ScCu6Al6 (Immm)

ScCu6Al6 was modelled from LuCu6Al6 (Immm) by replacing Lu by Sc.

Structure relaxed by PBE in the program VASP. Relaxed separately: the machine-learned potential PET-OMAD-S.

Computing times, on virtual CPUs of a shared server
Method | k-points | One run
PBE (VASP) | 7×7×7 | not given
r2SCAN (GPAW) | 7×7×7 | 5.1 min on 8 CPUs
PET-OMAD-S | n/a | under 1 s on 1 CPU
One run is the wall time to compute the 13-atom cell from scratch, at fixed geometry with those k-points, plus any analysis of its bands, orbitals and charges, which differs between methods.

The density of states is a broadened average over interpolated bands, and can be 20% or more from the value at the Fermi level itself.

Formation energy (eV/atom): PBE gives −0.342, PET-OMAD-S gives −0.356
Volume per atom (Å³): PBE gives 14.29, PET-OMAD-S gives 13.73
Bulk modulus (GPa): PET-OMAD-S gives 112
Density of states within 0.4 eV of E_F (states/eV per atom): PBE gives 0.30

It has no band gap in PBE.

At 0 K, PET-OMAD-S finds no imaginary vibration at the zone centre.

The crystal is orthorhombic (Immm). Its primitive cell in POSCAR format:
ScCu6Al6
1.0
2.5272 -4.2567 4.3184
-2.5272 4.2567 4.3184
-2.5272 -4.2567 -4.3184
Al Cu Sc
6 6 1
Direct
0.6554 0.6554 0
0.3446 0.3446 0
0.3437 0 0.3437
0.6563 0 0.6563
0.1903 0.6903 0.5
0.8097 0.3097 0.5
0.5 0.5 0.5
0.5 0 0
0 0.5 0
0 0 0.5
0.7669 0.5 0.2669
0.2331 0.5 0.7331
0 0 0